Relaxed structures: MoO3

In MoO3, one O atom in 24 (next to 1 Mo) was replaced by N or Cl. All runs used one cell of 32 atoms, in which the atoms and the lattice relaxed.

MoO3 (Pnna), relaxed in vdW-DF3-opt1 (Quantum ESPRESSO):
{"group": "Pnna", "cell": {"a": 5.572, "b": 7.143, "c": 5.354}, "sites": [["Mo", "4d", 0.1723, 0.25, 0.75], ["O", "4c", 0.25, 0, 0.8366], ["O", "8e", 0.0241, 0.7029, 0.004]]}

N substituting for O (next to 1 Mo) in MoO3 (Pnna), 1 in 24, spin-polarized, relaxed in r2SCAN (our DFT code):
32
Lattice="-0.0406 -5.427 -5.5694 0.0383 -5.44 5.5807 -7.2104 5.4317 -0.1141" pbc="T T T"
O -1.871 -4.407 -5.206
O -7.036 -0.213 -4.132
O -3.376 -2.584 -3.818
Mo -7.226 -1.393 -2.891
O -5.428 -1.698 -2.458
O -1.824 -6.428 -2.265
O -1.841 -0.998 -2.332
Mo -3.639 -1.398 -1.923
O -6.932 0.237 -1.395
O -3.383 -2.855 -1.024
O -0.221 -7.994 -0.878
O -0.229 -2.562 -0.833
O -3.915 -5.651 -0.676
O -3.907 -0.236 -0.679
Mo -7.202 -4.012 -0.071
Mo -7.199 1.353 -0.11
O -1.816 -4.472 0.388
O -5.397 -3.745 0.429
O -5.418 1.627 0.436
Mo -3.59 -4.047 0.876
Mo -3.587 1.383 0.862
N -7.063 -0.177 1.441
O -3.297 -2.598 1.772
O -0.294 -8.343 1.919
O -0.295 -2.832 1.898
O -3.82 -5.224 2.122
O -3.783 0.207 2.114
Mo -0.002 -6.87 2.832
O -5.396 -1.608 3.033
Mo -3.562 -1.369 3.646
O -6.921 0.219 4.282
O -3.431 -2.849 4.534

N substituting for O (next to 1 Mo) in MoO3 (Pnna), 1 in 24, spin-polarized, relaxed in PBEsol (our DFT code):
32
Lattice="0.0116 -5.4818 -5.5362 -0.0074 -5.5002 5.5526 -7.3033 5.4937 -0.0521" pbc="T T T"
O -1.853 -4.274 -5.245
O -7.28 -0.08 -3.939
O -3.44 -2.741 -3.631
Mo -0.002 -6.874 -2.738
O -5.474 -1.572 -2.486
O -1.848 -1.155 -2.231
O -1.82 -6.685 -2.142
Mo -3.675 -1.38 -1.909
O -7.069 0.118 -1.213
O -0.034 -8.178 -0.98
O -3.584 -2.765 -0.856
O -0.05 -2.68 -0.929
O -3.887 -5.56 -0.766
O -3.905 -0.088 -0.774
Mo -7.266 -4.071 0.016
Mo -7.268 1.353 -0.012
O -1.842 -4.363 0.343
O -5.478 -3.922 0.554
O -5.501 1.496 0.584
Mo -3.621 -4.116 0.877
Mo -3.615 1.366 0.859
N -7.296 -0.056 1.601
O -0.259 -8.306 1.795
O -0.26 -2.763 1.774
O -3.42 -2.745 1.924
O -3.726 -5.427 2.015
O -3.667 0.049 2
Mo -0.023 -6.892 2.828
O -5.482 -1.485 3.01
Mo -3.652 -1.369 3.639
O -7.108 0.111 4.414
O -3.704 -2.766 4.679

Cl substituting for O (next to 1 Mo) in MoO3 (Pnna), 1 in 24, relaxed in r2SCAN (our DFT code):
32
Lattice="0.1048 -5.4748 -5.6409 -0.0957 -5.5035 5.6685 -7.231 5.4978 0.0601" pbc="T T T"
O -1.701 -4.372 -5.086
O -3.388 -2.798 -3.566
O -6.934 0.216 -3.575
Mo 0.024 -6.809 -2.87
O -1.745 -6.563 -2.334
O -5.433 -1.696 -2.321
O -1.801 -1.129 -2.321
Mo -3.622 -1.343 -1.882
O -0.272 -3.069 -1.372
O -0.225 -8.565 -1.264
O -3.83 -5.447 -0.868
O -3.812 0.048 -0.873
O -3.422 -2.622 -0.725
O -7.002 -0.194 -0.744
Mo -0.009 -9.688 0.034
Mo -0.003 -4.22 0.017
O -5.419 1.748 0.353
O -1.811 -4.406 0.485
O -5.457 -3.801 0.529
Mo -3.632 -4.109 0.946
Mo -3.637 1.403 0.917
O -0.283 -2.383 1.42
O -0.255 -7.945 1.577
O -3.896 0.02 1.938
O -3.867 -5.484 1.983
O -3.417 -2.825 2.079
Cl -6.811 0.52 2.365
Mo -0.118 -7.169 3.084
O -5.469 -1.789 3.389
Mo -3.681 -1.362 3.775
O -3.405 -2.613 4.942
O -7.133 -0.248 4.957

Cl substituting for O (next to 1 Mo) in MoO3 (Pnna), 1 in 24, relaxed in PBEsol (our DFT code):
32
Lattice="0.0773 -5.419 -5.5203 -0.0618 -5.5453 5.6425 -7.3264 5.4941 -0.0292" pbc="T T T"
O -1.759 -4.229 -4.967
O -3.55 -2.706 -3.572
O -7.104 0.256 -3.576
Mo 0.028 -6.754 -2.725
O -1.784 -6.623 -2.293
O -5.509 -1.562 -2.273
O -1.823 -1.193 -2.348
Mo -3.667 -1.361 -1.913
O -0.255 -3.014 -1.286
O -0.173 -8.503 -1.149
O -3.775 -5.457 -0.788
O -3.507 -2.666 -0.774
O -7.207 -0.165 -0.81
O -3.757 0.025 -0.845
Mo -0.015 -4.18 0.094
Mo -0.017 -9.637 0.157
O -5.494 1.637 0.269
O -1.82 -4.321 0.548
O -5.515 -3.916 0.497
Mo -3.693 1.364 0.833
Mo -3.686 -4.133 0.911
O -0.162 -2.435 1.448
O -0.138 -7.977 1.638
O -3.918 0.03 1.932
O -3.844 -5.462 2.022
O -3.56 -2.772 2.005
Cl -6.897 0.506 2.304
Mo -0.075 -7.154 3.152
O -5.54 -1.732 3.388
Mo -3.691 -1.43 3.676
O -3.473 -2.716 4.818
O -7.304 -0.272 4.834

Cl substituting for O (next to 1 Mo) in MoO3 (Pnna), 1 in 24, relaxed in vdW-DF3-opt1 (Quantum ESPRESSO):
32
Lattice="0.1408 -5.3289 -5.5267 -0.1296 -5.4073 5.6027 -7.2438 5.3777 0.0791" pbc="T T T"
O -1.676 -4.34 -4.985
O -3.304 -2.747 -3.442
O -6.867 0.274 -3.442
Mo 0.041 -6.633 -2.74
O -5.42 -1.742 -2.256
O -1.773 -0.99 -2.26
O -1.737 -6.31 -2.237
Mo -3.614 -1.314 -1.874
O -0.351 -3.014 -1.336
O -0.271 -8.351 -1.222
O -3.889 -5.25 -0.859
O -3.876 0.121 -0.893
O -3.344 -2.542 -0.652
O -6.939 -0.227 -0.669
Mo -0.007 -9.444 0.119
Mo -0.008 -4.12 0.082
O -5.448 1.787 0.388
O -1.803 -4.425 0.536
O -5.461 -3.623 0.57
Mo -3.643 -4.051 0.926
Mo -3.644 1.333 0.868
O -0.365 -2.343 1.408
O -0.334 -7.754 1.553
O -3.943 -5.449 1.944
O -3.96 -0.072 1.88
O -3.378 -2.793 2.121
Cl -6.731 0.536 2.417
Mo -0.143 -6.993 3.097
O -5.52 -1.843 3.372
Mo -3.705 -1.351 3.692
O -3.406 -2.558 4.921
O -7.116 -0.29 4.947
